Relaxed structures: Pt5SnSb

Hydrostatic pressure was applied to Pt5SnSb. The atoms and the lattice relaxed at each pressure.

Pt5SnSb (P4/mmm), relaxed in PBEsol (VASP):
{"group": "P4/mmm", "cell": {"a": 3.979, "c": 7.669}, "sites": [["Pt", "1a", 0, 0, 0], ["Pt", "4i", 0, 0.5, 0.2642], ["Sb", "1b", 0, 0, 0.5], ["Sn", "1c", 0.5, 0.5, 0]]}

Pt5SnSb (P4/mmm), relaxed in OFR2 (VASP):
{"group": "P4/mmm", "cell": {"a": 3.985, "c": 7.676}, "sites": [["Pt", "1a", 0, 0, 0], ["Pt", "4i", 0, 0.5, 0.2643], ["Sb", "1b", 0, 0, 0.5], ["Sn", "1c", 0.5, 0.5, 0]]}

Pt5SnSb (P4/mmm), at 3 GPa, relaxed in r2SCAN (VASP):
{"group": "P4/mmm", "cell": {"a": 3.989, "c": 7.643}, "sites": [["Pt", "1a", 0, 0, 0], ["Pt", "4i", 0, 0.5, 0.2656], ["Sb", "1b", 0, 0, 0.5], ["Sn", "1c", 0.5, 0.5, 0]]}

Pt5SnSb (P4/mmm), at 3 GPa, relaxed in PBEsol (VASP):
{"group": "P4/mmm", "cell": {"a": 3.961, "c": 7.631}, "sites": [["Pt", "1a", 0, 0, 0], ["Pt", "4i", 0, 0.5, 0.2647], ["Sb", "1b", 0, 0, 0.5], ["Sn", "1c", 0.5, 0.5, 0]]}

Pt5SnSb (P4/mmm), at 3 GPa, relaxed in OFR2 (VASP):
{"group": "P4/mmm", "cell": {"a": 3.966, "c": 7.639}, "sites": [["Pt", "1a", 0, 0, 0], ["Pt", "4i", 0, 0.5, 0.2648], ["Sb", "1b", 0, 0, 0.5], ["Sn", "1c", 0.5, 0.5, 0]]}

Pt5SnSb (P4/mmm), at 6 GPa, relaxed in r2SCAN (VASP):
{"group": "P4/mmm", "cell": {"a": 3.971, "c": 7.608}, "sites": [["Pt", "1a", 0, 0, 0], ["Pt", "4i", 0, 0.5, 0.266], ["Sb", "1b", 0, 0, 0.5], ["Sn", "1c", 0.5, 0.5, 0]]}

Pt5SnSb (P4/mmm), at 6 GPa, relaxed in PBEsol (VASP):
{"group": "P4/mmm", "cell": {"a": 3.944, "c": 7.596}, "sites": [["Pt", "1a", 0, 0, 0], ["Pt", "4i", 0, 0.5, 0.2651], ["Sb", "1b", 0, 0, 0.5], ["Sn", "1c", 0.5, 0.5, 0]]}

Pt5SnSb (P4/mmm), at 6 GPa, relaxed in OFR2 (VASP):
{"group": "P4/mmm", "cell": {"a": 3.949, "c": 7.605}, "sites": [["Pt", "1a", 0, 0, 0], ["Pt", "4i", 0, 0.5, 0.2652], ["Sb", "1b", 0, 0, 0.5], ["Sn", "1c", 0.5, 0.5, 0]]}

Pt5SnSb (P4/mmm), at 12 GPa, relaxed in r2SCAN (VASP):
{"group": "P4/mmm", "cell": {"a": 3.939, "c": 7.544}, "sites": [["Pt", "1a", 0, 0, 0], ["Pt", "4i", 0, 0.5, 0.2666], ["Sb", "1b", 0, 0, 0.5], ["Sn", "1c", 0.5, 0.5, 0]]}

Pt5SnSb (P4/mmm), at 12 GPa, relaxed in PBEsol (VASP):
{"group": "P4/mmm", "cell": {"a": 3.913, "c": 7.531}, "sites": [["Pt", "1a", 0, 0, 0], ["Pt", "4i", 0, 0.5, 0.2658], ["Sb", "1b", 0, 0, 0.5], ["Sn", "1c", 0.5, 0.5, 0]]}

Pt5SnSb (P4/mmm), at 12 GPa, relaxed in OFR2 (VASP):
{"group": "P4/mmm", "cell": {"a": 3.918, "c": 7.54}, "sites": [["Pt", "1a", 0, 0, 0], ["Pt", "4i", 0, 0.5, 0.2659], ["Sb", "1b", 0, 0, 0.5], ["Sn", "1c", 0.5, 0.5, 0]]}
